Relaxed structures: PbSbAsO6

In PbSbAsO6, every Sb atom was replaced by Nb or Ta. Each began in the structure of PbSbAsO6, and the atoms and the lattice relaxed within its symmetry.

PbSbAsO6 (P312), relaxed in r2SCAN (VASP):
{"group": "P312", "cell": {"a": 5.111, "c": 5.412}, "sites": [["As", "1b", 0, 0, 0.5], ["O", "6l", 0.3131, 0.0371, 0.3029], ["Pb", "1c", "1/3", "2/3", 0], ["Sb", "1f", "2/3", "1/3", 0.5]]}

PbNbAsO6 (P312), relaxed in r2SCAN (VASP):
{"group": "P312", "cell": {"a": 5.185, "c": 5.292}, "sites": [["As", "1b", 0, 0, 0.5], ["Nb", "1f", "2/3", "1/3", 0.5], ["O", "6l", 0.3096, 0.0394, 0.3002], ["Pb", "1c", "1/3", "2/3", 0]]}

PbTaAsO6 (P312), relaxed in r2SCAN (VASP):
{"group": "P312", "cell": {"a": 5.154, "c": 5.323}, "sites": [["As", "1b", 0, 0, 0.5], ["O", "6l", 0.3125, 0.0411, 0.3016], ["Pb", "1c", "1/3", "2/3", 0], ["Ta", "1f", "2/3", "1/3", 0.5]]}
